Computed properties of PtIr2Si2 (P-3m1)

PtIr2Si2 was modelled from RuIr2Si2 (P-3m1) by replacing Ru by Pt.

How was it computed?
Structure relaxed by PBEsol in our DFT code. Relaxed separately: the hybrid HSE06 (our DFT code) and the machine-learned potential PET-OMat-S.

Computing times, on virtual CPUs of a shared AMD EPYC server
Method | k-points | One run
PBEsol (our DFT code) | 10×10×7 | 18 s on 1 CPU
r2SCAN (our DFT code) | 10×10×7 | 20 s on 1 CPU
TM (VASP) | 10×10×7 | not given
HSE06 (our DFT code) | 8×8×6 | 43 s on 2 CPUs
RPA@r2SCAN (VASP) | n/a | not given
PET-OMat-S | n/a | under 1 s on 1 CPU
One run is the wall time to compute the 5-atom cell from scratch, at fixed geometry with those k-points, plus any analysis of its bands, orbitals and charges, which differs between methods. The RPA's time for a cell covers about twenty starts of its program, on the primitive cell and several k-meshes, which count as one run.

PBEsol: This metal's shear constants change too much with the k-mesh or smearing to give. HSE06 tends to make a metal's bands too wide and its moments too large, so a GGA is often nearer to measurement. The density of states is a broadened average over interpolated bands, and can be 20% or more from the value at the Fermi level itself.

Where are the atoms?
data_PtIr2Si2
_symmetry_space_group_name_H-M 'P-3m1'
_symmetry_Int_Tables_number 164
_cell_length_a 4
_cell_length_b 4
_cell_length_c 5.198
_cell_angle_alpha 90
_cell_angle_beta 90
_cell_angle_gamma 120
loop_
_atom_site_label
_atom_site_fract_x
_atom_site_fract_y
_atom_site_fract_z
Si1 0.6667 0.3333 0.2153
Pt1 0 0 0
Ir1 0.3333 0.6667 0.3246

What does the calculation predict?
Formation energy (eV/atom): PBEsol gives −0.601, HSE06 gives −0.731, PET-OMat-S gives −0.578
Volume per atom (Å³): PBEsol gives 14.40, HSE06 gives 14.38, PET-OMat-S gives 14.90
Bulk modulus (GPa): PBEsol gives 234, HSE06 gives 235, PET-OMat-S gives 207
Density of states at E_F (states/eV per atom): PBEsol gives 0.49, HSE06 gives 0.24
Highest phonon at Γ (cm⁻¹): PBEsol gives 375, HSE06 gives 376, PET-OMat-S gives 358

It has no band gap in PBEsol. It has none in HSE06 either.

What is known of its stability?
At 0 K, PBEsol finds no imaginary vibration at the zone centre. The RPA's numerical error is about 5 meV per atom in a crystal with a clear gap and 15 in one without, or at times three times that, so it doesn't resolve smaller differences. In RPA@r2SCAN (VASP), at the PBEsol geometry and so with some strain energy, this crystal's formation energy from the elements is −0.513 eV/atom.